Relaxed structures from a DFT study of Rh on Ga's site in GaN (P63mc)

They can include metastable forms, forms that only their symmetry keeps from distorting, and reference structures, such as a clean host or a free molecule. Many lattices were held, and may come from another functional.

A supercell with the defect (35 Ga, 36 N and 1 Rh atoms, charge +2), relaxed in r2SCAN:
72
Lattice="9.567 0 0 4.7835 8.2853 0 0 0 10.3854" pbc="T T T"
Ga 3.233 1.872 0.025
Ga 6.334 1.872 0.025
Ga 4.783 4.602 0.005
Ga 7.923 4.625 0.025
Ga 11.21 4.624 0.025
Ga 6.372 7.31 0.025
Ga 12.76 7.309 0.026
Ga 9.566 7.364 0.014
N 9.566 1.841 1.909
N 3.193 1.844 1.958
N 6.373 1.844 1.958
N 4.783 4.602 1.954
N 7.966 4.605 1.958
N 11.166 4.605 1.958
N 6.376 7.358 1.958
N 9.566 7.364 1.959
N 12.756 7.358 1.958
Ga 1.636 0.896 2.603
Ga 4.783 0.913 2.611
Ga 7.93 0.896 2.603
Ga 3.196 3.686 2.613
Ga 6.37 3.686 2.613
Ga 9.566 3.731 2.603
Ga 4.783 6.435 2.613
Ga 7.978 6.447 2.611
Ga 11.155 6.447 2.611
N 1.59 0.922 4.543
N 7.975 0.922 4.543
N 9.566 3.678 4.543
N 4.783 0.919 4.557
N 3.189 3.683 4.558
N 6.376 3.682 4.558
N 4.783 6.442 4.558
N 7.973 6.444 4.557
N 11.16 6.444 4.557
Ga 3.194 1.845 5.185
Ga 6.372 1.845 5.186
Ga 9.566 1.84 5.174
Ga 4.783 4.602 5.196
Ga 7.965 4.605 5.186
Ga 11.168 4.604 5.186
Ga 6.376 7.357 5.186
Ga 9.566 7.364 5.194
Ga 12.757 7.357 5.185
N 3.189 1.842 7.15
N 9.566 1.84 7.147
N 7.97 4.603 7.15
N 12.756 7.362 7.15
N 6.377 1.841 7.151
N 4.783 4.602 7.151
N 11.162 4.603 7.151
N 6.377 7.363 7.151
N 9.566 7.364 7.15
Ga 1.601 0.916 7.723
Ga 7.965 0.915 7.723
Ga 9.566 3.69 7.724
Ga 4.783 0.915 7.773
Ga 3.192 3.684 7.779
Ga 6.373 3.684 7.779
Ga 4.783 6.439 7.779
Ga 7.976 6.446 7.773
Ga 11.157 6.446 7.773
N 1.591 0.922 9.745
N 4.783 0.914 9.738
N 7.975 0.921 9.745
N 3.189 3.682 9.741
N 6.377 3.682 9.741
N 9.566 3.678 9.745
N 4.783 6.443 9.741
N 7.977 6.447 9.738
N 11.156 6.446 9.738
Rh 9.566 1.84 10.34

A supercell with the defect (95 Ga, 96 N and 1 Rh atoms, charge +2), relaxed in r2SCAN:
192
Lattice="12.756 0 0 6.378 11.047 0 0 0 15.5782" pbc="T T T"
Ga 6.379 1.847 0.002
Ga 3.243 1.873 0.026
Ga 9.514 1.873 0.026
Ga 4.797 4.611 0.002
Ga 7.96 4.611 0.002
Ga 11.109 4.634 0.026
Ga 14.405 4.634 0.026
Ga 6.379 7.35 0.002
Ga 9.563 7.363 0.002
Ga 12.757 7.372 0.007
Ga 15.95 7.363 0.002
Ga 7.973 10.065 0.026
Ga 11.168 10.124 0.007
Ga 14.345 10.124 0.007
Ga 17.54 10.065 0.026
N 12.755 1.841 1.908
N 3.194 1.844 1.959
N 6.377 1.842 1.953
N 9.561 1.844 1.959
N 4.783 4.602 1.954
N 7.972 4.602 1.954
N 11.155 4.605 1.959
N 14.356 4.605 1.959
N 6.377 7.364 1.954
N 9.565 7.364 1.953
N 12.755 7.364 1.957
N 15.945 7.364 1.953
N 7.971 10.119 1.959
N 11.16 10.126 1.957
N 14.35 10.126 1.957
N 17.539 10.119 1.959
Ga 1.637 0.895 2.608
Ga 4.795 0.915 2.609
Ga 7.959 0.915 2.609
Ga 11.118 0.895 2.608
Ga 3.199 3.688 2.616
Ga 6.377 3.683 2.604
Ga 9.556 3.688 2.616
Ga 12.755 3.731 2.608
Ga 4.784 6.443 2.604
Ga 7.971 6.443 2.604
Ga 11.159 6.457 2.609
Ga 14.351 6.457 2.609
Ga 6.377 9.193 2.616
Ga 9.577 9.197 2.609
Ga 12.755 9.205 2.605
Ga 15.933 9.197 2.609
N 1.589 0.924 4.543
N 11.168 0.924 4.543
N 12.757 3.676 4.543
N 4.784 0.921 4.555
N 7.974 0.921 4.555
N 3.19 3.683 4.558
N 6.379 3.682 4.554
N 9.567 3.683 4.558
N 4.784 6.445 4.554
N 7.974 6.445 4.554
N 11.163 6.444 4.555
N 14.351 6.444 4.555
N 6.379 9.206 4.558
N 9.568 9.207 4.555
N 12.757 9.206 4.554
N 15.946 9.207 4.555
Ga 3.194 1.844 5.2
Ga 6.379 1.844 5.2
Ga 9.563 1.844 5.2
Ga 12.757 1.842 5.204
Ga 4.788 4.606 5.2
Ga 7.969 4.606 5.2
Ga 11.158 4.606 5.2
Ga 14.356 4.606 5.2
Ga 6.379 7.361 5.2
Ga 9.566 7.364 5.2
Ga 12.757 7.367 5.2
Ga 15.947 7.364 5.2
Ga 7.973 10.122 5.2
Ga 11.164 10.126 5.2
Ga 14.35 10.126 5.2
Ga 17.54 10.122 5.2
N 3.186 1.839 7.15
N 6.377 1.841 7.152
N 9.568 1.839 7.15
N 12.755 1.841 7.152
N 4.783 4.602 7.152
N 7.972 4.602 7.152
N 11.163 4.601 7.15
N 14.348 4.601 7.15
N 6.377 7.364 7.152
N 9.566 7.364 7.152
N 12.755 7.364 7.152
N 15.945 7.364 7.152
N 7.972 10.128 7.15
N 11.161 10.126 7.152
N 14.35 10.126 7.152
N 17.539 10.128 7.15
Ga 1.596 0.919 7.79
Ga 4.784 0.919 7.789
Ga 7.97 0.919 7.789
Ga 11.159 0.919 7.79
Ga 3.19 3.682 7.787
Ga 6.377 3.682 7.79
Ga 9.565 3.682 7.787
Ga 12.755 3.684 7.79
Ga 4.783 6.444 7.79
Ga 7.972 6.444 7.79
Ga 11.161 6.446 7.789
Ga 14.35 6.446 7.789
Ga 6.377 9.204 7.787
Ga 9.568 9.204 7.789
Ga 12.755 9.205 7.79
Ga 15.943 9.204 7.789
N 4.785 0.921 9.747
N 7.973 0.921 9.747
N 3.19 3.683 9.747
N 6.379 3.683 9.747
N 9.567 3.683 9.747
N 4.784 6.445 9.747
N 7.973 6.445 9.747
N 11.162 6.445 9.747
N 14.351 6.445 9.747
N 6.379 9.206 9.747
N 9.568 9.206 9.747
N 12.757 9.206 9.746
N 15.945 9.206 9.747
N 1.596 0.92 9.752
N 11.161 0.92 9.752
N 12.757 3.684 9.752
Ga 3.196 1.844 10.373
Ga 6.379 1.843 10.379
Ga 9.561 1.844 10.373
Ga 12.757 1.842 10.361
Ga 4.787 4.605 10.379
Ga 7.97 4.605 10.379
Ga 11.157 4.608 10.373
Ga 14.356 4.608 10.373
Ga 6.379 7.362 10.379
Ga 9.567 7.365 10.379
Ga 12.757 7.367 10.379
Ga 15.947 7.365 10.379
Ga 7.974 10.12 10.373
Ga 11.164 10.126 10.379
Ga 14.35 10.126 10.379
Ga 17.539 10.12 10.373
N 3.191 1.843 12.345
N 6.377 1.841 12.342
N 9.563 1.843 12.345
N 12.755 1.841 12.349
N 4.783 4.603 12.341
N 7.971 4.603 12.341
N 11.157 4.604 12.345
N 14.353 4.604 12.345
N 6.377 7.364 12.341
N 9.566 7.364 12.342
N 12.755 7.364 12.341
N 15.945 7.364 12.342
N 7.971 10.122 12.345
N 11.161 10.126 12.341
N 14.35 10.126 12.341
N 17.539 10.122 12.345
Ga 1.604 0.914 12.916
Ga 11.15 0.914 12.916
Ga 12.755 3.694 12.916
Ga 4.789 0.916 12.969
Ga 7.965 0.916 12.969
Ga 3.196 3.686 12.973
Ga 6.377 3.682 12.974
Ga 9.558 3.686 12.973
Ga 4.783 6.443 12.974
Ga 7.971 6.443 12.974
Ga 11.161 6.451 12.969
Ga 14.349 6.451 12.969
Ga 6.377 9.196 12.973
Ga 9.573 9.202 12.969
Ga 12.755 9.205 12.974
Ga 15.938 9.202 12.969
N 1.594 0.922 14.941
N 4.78 0.917 14.933
N 7.978 0.917 14.933
N 11.163 0.922 14.941
N 3.192 3.684 14.936
N 6.379 3.681 14.934
N 9.566 3.684 14.936
N 12.757 3.682 14.941
N 4.782 6.446 14.934
N 7.975 6.446 14.934
N 11.168 6.443 14.933
N 14.345 6.443 14.933
N 6.379 9.204 14.936
N 9.569 9.213 14.933
N 12.757 9.206 14.935
N 15.944 9.213 14.933
Rh 12.757 1.842 15.526

A supercell with the defect (35 Ga, 36 N and 1 Rh atoms, charge +2), relaxed in HSE06 with r2SCAN's correction to the forces for the k-mesh:
72
Lattice="9.5511 0 0 4.7755 8.2715 0 0 0 10.3603" pbc="T T T"
Ga 3.232 1.874 0.027
Ga 6.325 1.874 0.027
Ga 4.778 4.597 0.007
Ga 7.91 4.62 0.028
Ga 11.197 4.62 0.028
Ga 6.363 7.298 0.027
Ga 12.743 7.298 0.027
Ga 9.554 7.355 0.016
N 9.548 1.836 1.893
N 3.186 1.839 1.955
N 6.36 1.84 1.955
N 4.773 4.593 1.953
N 7.951 4.596 1.956
N 11.146 4.595 1.956
N 6.363 7.344 1.955
N 12.733 7.344 1.955
N 9.548 7.35 1.957
Ga 1.633 0.892 2.596
Ga 4.773 0.91 2.606
Ga 7.913 0.892 2.596
Ga 3.189 3.679 2.609
Ga 6.357 3.679 2.609
Ga 9.548 3.726 2.597
Ga 4.773 6.423 2.608
Ga 7.962 6.435 2.606
Ga 11.134 6.435 2.606
N 1.591 0.923 4.532
N 4.778 0.921 4.549
N 7.965 0.923 4.532
N 3.187 3.679 4.55
N 6.369 3.679 4.55
N 9.554 3.675 4.532
N 4.778 6.434 4.55
N 7.963 6.436 4.549
N 11.145 6.436 4.549
Ga 3.192 1.845 5.174
Ga 6.364 1.845 5.174
Ga 9.553 1.84 5.158
Ga 4.778 4.598 5.186
Ga 7.954 4.6 5.174
Ga 11.152 4.6 5.174
Ga 6.368 7.347 5.174
Ga 12.738 7.347 5.174
Ga 9.553 7.355 5.184
N 3.182 1.836 7.136
N 6.365 1.836 7.137
N 9.549 1.836 7.129
N 4.773 4.593 7.137
N 7.956 4.593 7.136
N 11.141 4.593 7.137
N 6.365 7.349 7.137
N 12.733 7.349 7.136
N 9.549 7.35 7.137
Ga 1.596 0.914 7.699
Ga 7.951 0.914 7.699
Ga 9.548 3.681 7.699
Ga 4.773 0.912 7.756
Ga 3.185 3.676 7.761
Ga 6.361 3.677 7.761
Ga 4.773 6.427 7.761
Ga 7.961 6.434 7.756
Ga 11.136 6.434 7.756
N 1.579 0.929 9.727
N 4.779 0.916 9.719
N 7.98 0.931 9.728
N 3.187 3.679 9.721
N 6.369 3.679 9.721
N 9.553 3.659 9.729
N 4.778 6.434 9.721
N 7.966 6.438 9.719
N 11.141 6.438 9.719
Rh 9.555 1.84 10.315

A supercell with the defect (35 Ga, 36 N and 1 Rh atoms, charge +2), relaxed in PBEsol with r2SCAN's correction to the forces for the k-mesh:
72
Lattice="9.5416 0 0 4.7708 8.2633 0 0 0 10.3637" pbc="T T T"
Ga 3.226 1.87 0.028
Ga 6.322 1.871 0.028
Ga 4.774 4.594 0.008
Ga 7.907 4.616 0.027
Ga 11.183 4.614 0.027
Ga 6.358 7.296 0.027
Ga 9.544 7.349 0.017
Ga 12.73 7.295 0.028
N 9.539 1.833 1.899
N 3.183 1.837 1.956
N 6.353 1.837 1.955
N 4.768 4.588 1.953
N 7.943 4.59 1.955
N 11.135 4.59 1.955
N 6.357 7.336 1.955
N 9.539 7.342 1.957
N 12.72 7.336 1.956
Ga 1.628 0.892 2.598
Ga 4.769 0.909 2.608
Ga 7.908 0.892 2.598
Ga 3.185 3.674 2.609
Ga 6.351 3.674 2.609
Ga 9.539 3.717 2.598
Ga 4.768 6.417 2.609
Ga 7.954 6.428 2.608
Ga 11.123 6.427 2.608
N 1.59 0.922 4.534
N 4.774 0.92 4.55
N 7.958 0.922 4.534
N 3.185 3.676 4.55
N 9.545 3.671 4.534
N 4.774 6.428 4.55
N 7.955 6.43 4.549
N 11.134 6.43 4.549
N 6.363 3.675 4.55
Ga 3.188 1.843 5.177
Ga 6.359 1.844 5.177
Ga 9.544 1.839 5.164
Ga 4.773 4.593 5.188
Ga 7.947 4.596 5.177
Ga 11.141 4.595 5.177
Ga 6.362 7.341 5.177
Ga 9.544 7.348 5.186
Ga 12.726 7.34 5.177
N 3.179 1.835 7.137
N 6.357 1.835 7.138
N 9.539 1.833 7.131
N 4.768 4.588 7.137
N 7.946 4.588 7.137
N 11.13 4.588 7.137
N 6.358 7.341 7.138
N 9.539 7.342 7.137
N 12.72 7.34 7.136
Ga 1.594 0.912 7.71
Ga 7.942 0.911 7.709
Ga 9.538 3.677 7.709
Ga 4.768 0.911 7.759
Ga 3.182 3.673 7.766
Ga 6.354 3.673 7.766
Ga 4.768 6.42 7.766
Ga 7.953 6.427 7.759
Ga 11.125 6.427 7.759
N 1.586 0.926 9.727
N 4.774 0.915 9.719
N 7.962 0.924 9.726
N 3.184 3.676 9.721
N 6.364 3.676 9.722
N 9.544 3.667 9.725
N 4.774 6.429 9.722
N 7.96 6.434 9.719
N 11.129 6.433 9.719
Rh 9.544 1.839 10.318
